Relaxed structures: PbCd4Te5

In PbCd4Te5, every Te atom was replaced by S or Se. Each began in the structure of PbCd4Te5, and the atoms and the lattice relaxed within its symmetry.

PbCd4Te5 (Imm2), relaxed in HSE06 (VASP):
{"group": "Imm2", "cell": {"a": 4.668, "b": 24.155, "c": 6.672}, "sites": [["Cd", "4d", 0, 0.2058, 0.0067], ["Cd", "4d", 0, 0.3934, 0.9988], ["Pb", "2a", 0, 0, 0.0006], ["Te", "2b", 0, 0.5, 0.197], ["Te", "4d", 0, 0.111, 0.2581], ["Te", "4d", 0, 0.3003, 0.2612]]}

PbCd4Te5 (Imm2), relaxed in PBEsol (Quantum ESPRESSO):
{"group": "Imm2", "cell": {"a": 4.628, "b": 23.934, "c": 6.592}, "sites": [["Cd", "4d", 0, 0.2063, 0.9932], ["Cd", "4d", 0, 0.3937, 0.0009], ["Pb", "2a", 0, 0, 0.9984], ["Te", "2b", 0, 0.5, 0.8039], ["Te", "4d", 0, 0.111, 0.7427], ["Te", "4d", 0, 0.3005, 0.7384]]}

PbCd4S5 (Imm2), relaxed in PBEsol (Quantum ESPRESSO):
{"group": "Imm2", "cell": {"a": 4.165, "b": 21.529, "c": 5.909}, "sites": [["Cd", "4d", 0, 0.206, 0.005], ["Cd", "4d", 0, 0.3935, 0.9993], ["Pb", "2a", 0, 0, 0.0035], ["S", "2b", 0, 0.5, 0.1935], ["S", "4d", 0, 0.1121, 0.2601], ["S", "4d", 0, 0.3003, 0.2607]]}

PbCd4S5 (Imm2), relaxed in r2SCAN (VASP):
{"group": "Imm2", "cell": {"a": 4.199, "b": 21.766, "c": 5.95}, "sites": [["Cd", "4d", 0, 0.2062, 0.0057], ["Cd", "4d", 0, 0.3933, 0.9991], ["Pb", "2a", 0, 0, 0.0034], ["S", "2b", 0, 0.5, 0.1928], ["S", "4d", 0, 0.1123, 0.2598], ["S", "4d", 0, 0.3004, 0.261]]}

PbCd4Se5 (Imm2), relaxed in HSE06 (VASP):
{"group": "Imm2", "cell": {"a": 4.381, "b": 22.649, "c": 6.239}, "sites": [["Cd", "4d", 0, 0.2057, 0.0069], ["Cd", "4d", 0, 0.3932, 0.9987], ["Pb", "2a", 0, 0, 0.0001], ["Se", "2b", 0, 0.5, 0.1955], ["Se", "4d", 0, 0.1111, 0.2588], ["Se", "4d", 0, 0.3002, 0.2615]]}

PbCd4Se5 (Imm2), relaxed in PBEsol (Quantum ESPRESSO):
{"group": "Imm2", "cell": {"a": 4.345, "b": 22.46, "c": 6.162}, "sites": [["Cd", "4d", 0, 0.2061, 0.0069], ["Cd", "4d", 0, 0.3934, 0.9989], ["Pb", "2a", 0, 0, 0.0013], ["Se", "2b", 0, 0.5, 0.1942], ["Se", "4d", 0, 0.1112, 0.2582], ["Se", "4d", 0, 0.3004, 0.2619]]}
